Crystal record: CuInOTe (P4/nmm)

This crystal was built from CuAlOTe (P4/nmm) by replacing Al by In.

Method
We optimised the atoms and lattice with plane-wave r2SCAN in VASP, keeping the symmetry. We then ran the hybrid HSE06 (VASP) on the result. For comparison we relaxed it with PBEsol (VASP) and the machine-learned potential SevenNet-l3i5.

Computing times, on virtual CPUs of a shared Intel Xeon server
Method | k-points | One run
r2SCAN (VASP) | 10×10×4 | not given
r2SCAN (GPAW) | 10×10×4 | 5 min on 8 CPUs
PBEsol (VASP) | 10×10×4 | not given
r2SCAN+D4 (VASP) | 10×10×4 | not given
HSE06 (VASP) | 8×8×4 | not given
SevenNet-l3i5 | n/a | under 1 s on 1 CPU
One run is the wall time to compute the 8-atom cell from scratch, at fixed geometry with those k-points, plus any analysis of its bands, orbitals and charges, which differs between methods. HSE06 (VASP) takes its exact exchange from every second k-point along each axis.

A machine-learned potential finds that this structure, once disturbed, distorts and gains at least 97 meV per atom. HSE06 tends to make a metal's bands too wide and its moments too large, so a GGA is often nearer to measurement. The density of states is a broadened average over interpolated bands, and can be 20% or more from the value at the Fermi level itself.

Structure
The crystal is tetragonal (P4/nmm). Its primitive cell in extended XYZ format, in Å:
8
Lattice="3.9189 0 0 0 3.9189 0 0 0 9.5696" pbc="T T T"
O 0 0 4.785
O 1.959 1.959 4.785
In 1.959 0 3.777
In 0 1.959 5.792
Cu 0 0 0
Cu 1.959 1.959 0
Te 1.959 0 7.823
Te 0 1.959 1.747

Properties
Property | Method and value
Formation energy (eV/atom) | r2SCAN gives −0.701, PBEsol gives −0.612, SevenNet-l3i5 gives −0.637
Volume per atom (Å³) | r2SCAN gives 18.37, PBEsol gives 17.93, SevenNet-l3i5 gives 18.33
Density of states at E_F (states/eV per atom) | r2SCAN gives 0.33, HSE06 gives 0.21, PBEsol gives 0.34
Highest phonon at Γ (cm⁻¹) | PBEsol gives 515, SevenNet-l3i5 gives 461

It has no band gap in r2SCAN. It has none in HSE06 either.

Stability
At 0 K, PBEsol finds almost no stiffness against one strain.